Computed properties of CdZnSi2Se6 (R3)

This crystal was built from CdZnSn2O6 (R3; itself made from CdSnO3 by substitution) by replacing Sn by Si, then replacing O by Se.

How was it computed?
Structure relaxed by PBEsol in the program GPAW. Also run on that structure: the hybrid HSE06@PBE (GPAW) and PBE (VASP).

Computing times, on virtual CPUs of a shared server
Method | k-points | One run
PBEsol (GPAW) | 6×6×6 | 3.3 min on 8 CPUs
PBE (VASP) | 6×6×6 | not given
HSE06@PBE (GPAW) | 3×3×3 | 3.1 min on 4 CPUs
One run is the wall time to compute the 10-atom cell from scratch, at fixed geometry with those k-points, plus any analysis of its bands, orbitals and charges, which differs between methods.

An atom moved by 0.8 Å as the cell relaxed, so its bonds may not be those that it was built with. A machine-learned potential finds that this structure, once disturbed, distorts and gains at least 20 meV per atom. The HSE06@PBE k-mesh misses a band edge, which was reached by a step of 0.13 eV along the PBEsol bands.

Where are the atoms?
data_CdZnSi2Se6
_symmetry_space_group_name_H-M 'R3'
_symmetry_Int_Tables_number 146
_cell_length_a 6.369
_cell_length_b 6.369
_cell_length_c 18.42
_cell_angle_alpha 90
_cell_angle_beta 90
_cell_angle_gamma 120
loop_
_atom_site_label
_atom_site_fract_x
_atom_site_fract_y
_atom_site_fract_z
Se1 0.3277 0.2733 0.2405
Se2 0.3425 0.043 0.0818
Zn1 0 0 0.4204
Cd1 0 0 0.6195
Si1 0 0 0.8317
Si2 0 0 0.1614

Zn has 3 Se at 2.37 Å; Cd has 6 Se at 2.63 to 3.08 Å; Si has 6 Se at 2.42 to 2.53 Å.

What does the calculation predict?
Property | Method and value
Band gap (eV) | PBEsol gives 0.45, HSE06@PBE gives 1.17, PBE gives 0.49
Formation energy (eV/atom) | PBEsol gives −0.368
Volume per atom (Å³) | PBEsol gives 21.57
Harmonic-mean electron mass (m_e) | PBE gives 0.085

In PBEsol the gap is indirect; the valence edge is mainly Se p. The machine-learned potential MACE-MPA-0+D3(BJ) has no result, as it relaxes the crystal to another structure.